Relaxed structures: ZrSnSSe3

Sheets with different numbers of (100) layers were taken from layered ZrSnSSe3, stacked as in the bulk. Indices refer to the conventional cell of the ordered crystal (Cm). Each sheet stands free in vacuum, and its atoms and in-plane lattice relaxed.

A sheet of ZrSnSSe3 (Cm), 1 layer, relaxed in PBE+D3(BJ) (VASP):
6
Lattice="6.6419 0 0 0 3.6997 0 0 0 16.2617" pbc="T T F"
Se 2.149 0 6.478
S 5.579 1.85 6.741
Zr 3.364 1.85 7.947
Sn 6.599 0 8.294
Se 4.302 0 9.732
Se 1.254 1.85 9.767

A sheet of ZrSnSSe3 (Cm), 2 layers, relaxed in PBE+D3(BJ) (VASP):
12
Lattice="6.6345 0 0 0 3.6988 0 0 0 22.2495" pbc="T T F"
Se 2.12 0 6.429
S 5.556 1.849 6.698
Zr 3.341 1.849 7.9
Sn 6.575 0 8.249
Se 4.27 0 9.674
Se 1.234 1.849 9.726
Se 5.441 1.849 12.525
S 2.22 0 12.763
Zr 0.019 0 13.992
Sn 3.247 1.849 14.318
Se 4.529 0 15.798
Se 0.958 1.849 15.772
